Ni4Mg3Si3 (Pm)

Ni4Mg3Si3 was built from Ni4Cd3Si3 (Pm; itself made from Ni2Ga3 by substitution) by replacing Cd by Mg.

How was it computed?
We optimised the atoms and lattice with plane-wave PBEsol in VASP, keeping the symmetry. For comparison we relaxed it with the machine-learned potential SevenNet-0.

Computing times, on virtual CPUs of a shared server
Method | k-points | One run
PBEsol (VASP) | 6×8×5 | 2.2 min on 2 CPUs
r2SCAN (VASP) | 6×8×5 | 5.1 min on 6 CPUs
SevenNet-0 | n/a | under 1 s on 1 CPU
One run is the wall time to compute the 10-atom cell from scratch, at fixed geometry with those k-points, plus any analysis of its bands, orbitals and charges, which differs between methods.

The density of states is a broadened average over interpolated bands, and can be 20% or more from the value at the Fermi level itself. The properties listed below are for a state with no moment on Ni.

Where are the atoms?
The crystal is monoclinic (Pm). Its primitive cell in extended XYZ format, in Å:
10
Lattice="0 0.0131 5.3045 3.8874 0 0 0 6.7834 -0.0119" pbc="T T T"
Si 0 6.754 5.289
Si 0 2.263 3.582
Si 1.944 3.435 0.03
Ni 1.944 5.673 0.61
Ni 0 4.443 4.594
Ni 0 2.229 0.576
Ni 1.944 1.234 4.582
Mg 1.944 5.689 3.407
Mg 0 4.418 1.877
Mg 1.944 1.235 1.912

What does the calculation predict?
Method | Formation energy (eV/atom) | Volume per atom (Å³) | Bulk modulus (GPa) | Density of states at E_F (states/eV per atom)
PBEsol | −0.426 | 13.99 | n/a | 0.27
SevenNet-0 | −0.389 | 14.24 | 107 | n/a

It has no band gap in PBEsol, and the states at the Fermi level are mainly Ni d.

What is known of its stability?
At 0 K, SevenNet-0 finds it unstable, with imaginary vibration in a supercell of 80 atoms (down to 77i cm⁻¹).